Relaxed structures: Ti2Nb4C3

In Ti2Nb4C3, every Ti atom was replaced by V, Zr or Ta. Each began in the structure of Ti2Nb4C3, and the atoms and the lattice relaxed within its symmetry.

Ti2Nb4C3 (P-3m1), relaxed in r2SCAN (our DFT code):
{"group": "P-3m1", "cell": {"a": 3.102, "c": 14.849}, "sites": [["C", "1a", 0, 0, 0], ["C", "2c", 0, 0, 0.3313], ["Nb", "2d", "1/3", "2/3", 0.0847], ["Nb", "2d", "1/3", "2/3", 0.416], ["Ti", "2d", "1/3", "2/3", 0.7483]]}

Ti2Nb4C3 (P-3m1), relaxed in PBEsol (our DFT code):
{"group": "P-3m1", "cell": {"a": 3.077, "c": 14.734}, "sites": [["C", "1a", 0, 0, 0], ["C", "2c", 0, 0, 0.3309], ["Nb", "2d", "1/3", "2/3", 0.0845], ["Nb", "2d", "1/3", "2/3", 0.4158], ["Ti", "2d", "1/3", "2/3", 0.7485]]}

Ti2Nb4C3 (P-3m1), relaxed in LDA (GPAW):
{"group": "P-3m1", "cell": {"a": 3.053, "c": 14.604}, "sites": [["C", "1a", 0, 0, 0], ["C", "2c", 0, 0, 0.331], ["Nb", "2d", "1/3", "2/3", 0.0845], ["Nb", "2d", "1/3", "2/3", 0.4157], ["Ti", "2d", "1/3", "2/3", 0.7489]]}

Ti2Nb4C3 (P-3m1), relaxed in vdW-DF3-opt1 (Quantum ESPRESSO):
{"group": "P-3m1", "cell": {"a": 3.084, "c": 14.744}, "sites": [["C", "1a", 0, 0, 0], ["C", "2c", 0, 0, 0.3306], ["Nb", "2d", "1/3", "2/3", 0.0851], ["Nb", "2d", "1/3", "2/3", 0.4161], ["Ti", "2d", "1/3", "2/3", 0.7491]]}

Ti2Nb4C3 (P-3m1), relaxed in r2SCAN+SOC (our DFT code):
{"group": "P-3m1", "cell": {"a": 3.102, "c": 14.849}, "sites": [["C", "1a", 0, 0, 0], ["C", "2c", 0, 0, 0.3313], ["Nb", "2d", "1/3", "2/3", 0.0847], ["Nb", "2d", "1/3", "2/3", 0.416], ["Ti", "2d", "1/3", "2/3", 0.7483]]}

Ti2Nb4C3 (P-3m1), relaxed in HSE06 (our DFT code):
{"group": "P-3m1", "cell": {"a": 3.085, "c": 14.798}, "sites": [["C", "1a", 0, 0, 0], ["C", "2c", 0, 0, 0.3312], ["Nb", "2d", "1/3", "2/3", 0.0844], ["Nb", "2d", "1/3", "2/3", 0.416], ["Ti", "2d", "1/3", "2/3", 0.7482]]}

V2Nb4C3 (P-3m1), relaxed in r2SCAN (our DFT code):
{"group": "P-3m1", "cell": {"a": 3.063, "c": 14.466}, "sites": [["C", "1a", 0, 0, 0], ["C", "2c", 0, 0, 0.3242], ["Nb", "2d", "1/3", "2/3", 0.0876], ["Nb", "2d", "1/3", "2/3", 0.4138], ["V", "2d", "1/3", "2/3", 0.7492]]}

V2Nb4C3 (P-3m1), relaxed in PBEsol (our DFT code):
{"group": "P-3m1", "cell": {"a": 3.042, "c": 14.366}, "sites": [["C", "1a", 0, 0, 0], ["C", "2c", 0, 0, 0.3243], ["Nb", "2d", "1/3", "2/3", 0.0876], ["Nb", "2d", "1/3", "2/3", 0.4135], ["V", "2d", "1/3", "2/3", 0.749]]}

V2Nb4C3 (P-3m1), relaxed in vdW-DF3-opt1 (Quantum ESPRESSO):
{"group": "P-3m1", "cell": {"a": 3.05, "c": 14.383}, "sites": [["C", "1a", 0, 0, 0], ["C", "2c", 0, 0, 0.3241], ["Nb", "2d", "1/3", "2/3", 0.088], ["Nb", "2d", "1/3", "2/3", 0.4139], ["V", "2d", "1/3", "2/3", 0.7494]]}

V2Nb4C3 (P-3m1), relaxed in r2SCAN+SOC (our DFT code):
{"group": "P-3m1", "cell": {"a": 3.063, "c": 14.468}, "sites": [["C", "1a", 0, 0, 0], ["C", "2c", 0, 0, 0.3242], ["Nb", "2d", "1/3", "2/3", 0.0876], ["Nb", "2d", "1/3", "2/3", 0.4138], ["V", "2d", "1/3", "2/3", 0.7491]]}

V2Nb4C3 (P-3m1), relaxed in HSE06 (our DFT code):
{"group": "P-3m1", "cell": {"a": 3.042, "c": 14.388}, "sites": [["C", "1a", 0, 0, 0], ["C", "2c", 0, 0, 0.3233], ["Nb", "2d", "1/3", "2/3", 0.0874], ["Nb", "2d", "1/3", "2/3", 0.4136], ["V", "2d", "1/3", "2/3", 0.7492]]}

Zr2Nb4C3 (P-3m1), relaxed in r2SCAN (our DFT code):
{"group": "P-3m1", "cell": {"a": 3.186, "c": 15.356}, "sites": [["C", "1a", 0, 0, 0], ["C", "2c", 0, 0, 0.3409], ["Nb", "2d", "1/3", "2/3", 0.08], ["Nb", "2d", "1/3", "2/3", 0.4188], ["Zr", "2d", "1/3", "2/3", 0.7494]]}

Zr2Nb4C3 (P-3m1), relaxed in PBEsol (our DFT code):
{"group": "P-3m1", "cell": {"a": 3.157, "c": 15.241}, "sites": [["C", "1a", 0, 0, 0], ["C", "2c", 0, 0, 0.3404], ["Nb", "2d", "1/3", "2/3", 0.0796], ["Nb", "2d", "1/3", "2/3", 0.4187], ["Zr", "2d", "1/3", "2/3", 0.7492]]}

Zr2Nb4C3 (P-3m1), relaxed in vdW-DF3-opt1 (Quantum ESPRESSO):
{"group": "P-3m1", "cell": {"a": 3.165, "c": 15.253}, "sites": [["C", "1a", 0, 0, 0], ["C", "2c", 0, 0, 0.3404], ["Nb", "2d", "1/3", "2/3", 0.0802], ["Nb", "2d", "1/3", "2/3", 0.419], ["Zr", "2d", "1/3", "2/3", 0.7498]]}

Zr2Nb4C3 (P-3m1), relaxed in r2SCAN+SOC (our DFT code):
{"group": "P-3m1", "cell": {"a": 3.186, "c": 15.356}, "sites": [["C", "1a", 0, 0, 0], ["C", "2c", 0, 0, 0.3409], ["Nb", "2d", "1/3", "2/3", 0.08], ["Nb", "2d", "1/3", "2/3", 0.4188], ["Zr", "2d", "1/3", "2/3", 0.7493]]}

Zr2Nb4C3 (P-3m1), relaxed in HSE06 (our DFT code):
{"group": "P-3m1", "cell": {"a": 3.168, "c": 15.317}, "sites": [["C", "1a", 0, 0, 0], ["C", "2c", 0, 0, 0.341], ["Nb", "2d", "1/3", "2/3", 0.0796], ["Nb", "2d", "1/3", "2/3", 0.4189], ["Zr", "2d", "1/3", "2/3", 0.7488]]}

Ta2Nb4C3 (P-3m1), relaxed in r2SCAN (our DFT code):
{"group": "P-3m1", "cell": {"a": 3.126, "c": 14.907}, "sites": [["C", "1a", 0, 0, 0], ["C", "2c", 0, 0, 0.3319], ["Nb", "2d", "1/3", "2/3", 0.0838], ["Nb", "2d", "1/3", "2/3", 0.4167], ["Ta", "2d", "1/3", "2/3", 0.7509]]}

Ta2Nb4C3 (P-3m1), relaxed in PBEsol (our DFT code):
{"group": "P-3m1", "cell": {"a": 3.105, "c": 14.829}, "sites": [["C", "1a", 0, 0, 0], ["C", "2c", 0, 0, 0.3323], ["Nb", "2d", "1/3", "2/3", 0.0835], ["Nb", "2d", "1/3", "2/3", 0.4166], ["Ta", "2d", "1/3", "2/3", 0.7508]]}

Ta2Nb4C3 (P-3m1), relaxed in LDA (GPAW):
{"group": "P-3m1", "cell": {"a": 3.082, "c": 14.711}, "sites": [["C", "1a", 0, 0, 0], ["C", "2c", 0, 0, 0.3325], ["Nb", "2d", "1/3", "2/3", 0.0834], ["Nb", "2d", "1/3", "2/3", 0.4166], ["Ta", "2d", "1/3", "2/3", 0.7508]]}

Ta2Nb4C3 (P-3m1), relaxed in vdW-DF3-opt1 (Quantum ESPRESSO):
{"group": "P-3m1", "cell": {"a": 3.113, "c": 14.846}, "sites": [["C", "1a", 0, 0, 0], ["C", "2c", 0, 0, 0.3323], ["Nb", "2d", "1/3", "2/3", 0.0839], ["Nb", "2d", "1/3", "2/3", 0.4169], ["Ta", "2d", "1/3", "2/3", 0.7511]]}

Ta2Nb4C3 (P-3m1), relaxed in r2SCAN+SOC (our DFT code):
{"group": "P-3m1", "cell": {"a": 3.125, "c": 14.909}, "sites": [["C", "1a", 0, 0, 0], ["C", "2c", 0, 0, 0.3319], ["Nb", "2d", "1/3", "2/3", 0.0838], ["Nb", "2d", "1/3", "2/3", 0.4166], ["Ta", "2d", "1/3", "2/3", 0.7509]]}

Ta2Nb4C3 (P-3m1), relaxed in HSE06 (our DFT code):
{"group": "P-3m1", "cell": {"a": 3.112, "c": 14.861}, "sites": [["C", "1a", 0, 0, 0], ["C", "2c", 0, 0, 0.3325], ["Nb", "2d", "1/3", "2/3", 0.0832], ["Nb", "2d", "1/3", "2/3", 0.4164], ["Ta", "2d", "1/3", "2/3", 0.7506]]}

Zr2Nb4C3 (P-3m1), held on the lattice of Ti2Nb4C3, relaxed in r2SCAN (our DFT code):
{"group": "P-3m1", "cell": {"a": 3.102, "c": 14.849}, "sites": [["C", "1a", 0, 0, 0], ["C", "2c", 0, 0, 0.3398], ["Nb", "2d", "1/3", "2/3", 0.0823], ["Nb", "2d", "1/3", "2/3", 0.4201], ["Zr", "2d", "1/3", "2/3", 0.7521]]}

Zr2Nb4C3 (P-3m1), held on the lattice of Ti2Nb4C3, relaxed in PBEsol (our DFT code):
{"group": "P-3m1", "cell": {"a": 3.077, "c": 14.734}, "sites": [["C", "1a", 0, 0, 0], ["C", "2c", 0, 0, 0.3393], ["Nb", "2d", "1/3", "2/3", 0.082], ["Nb", "2d", "1/3", "2/3", 0.4199], ["Zr", "2d", "1/3", "2/3", 0.7522]]}

Zr2Nb4C3 (P-3m1), held on the lattice of Ti2Nb4C3, relaxed in vdW-DF3-opt1 (Quantum ESPRESSO):
{"group": "P-3m1", "cell": {"a": 3.084, "c": 14.744}, "sites": [["C", "1a", 0, 0, 0], ["C", "2c", 0, 0, 0.3393], ["Nb", "2d", "1/3", "2/3", 0.0825], ["Nb", "2d", "1/3", "2/3", 0.4202], ["Zr", "2d", "1/3", "2/3", 0.7526]]}

Zr2Nb4C3 (P-3m1), held on the lattice of Ti2Nb4C3, relaxed in r2SCAN+SOC (our DFT code):
{"group": "P-3m1", "cell": {"a": 3.102, "c": 14.849}, "sites": [["C", "1a", 0, 0, 0], ["C", "2c", 0, 0, 0.3398], ["Nb", "2d", "1/3", "2/3", 0.0823], ["Nb", "2d", "1/3", "2/3", 0.4201], ["Zr", "2d", "1/3", "2/3", 0.7521]]}

Zr2Nb4C3 (P-3m1), held on the lattice of Ti2Nb4C3, relaxed in HSE06 (our DFT code):
{"group": "P-3m1", "cell": {"a": 3.085, "c": 14.798}, "sites": [["C", "1a", 0, 0, 0], ["C", "2c", 0, 0, 0.3398], ["Nb", "2d", "1/3", "2/3", 0.0818], ["Nb", "2d", "1/3", "2/3", 0.4199], ["Zr", "2d", "1/3", "2/3", 0.7516]]}
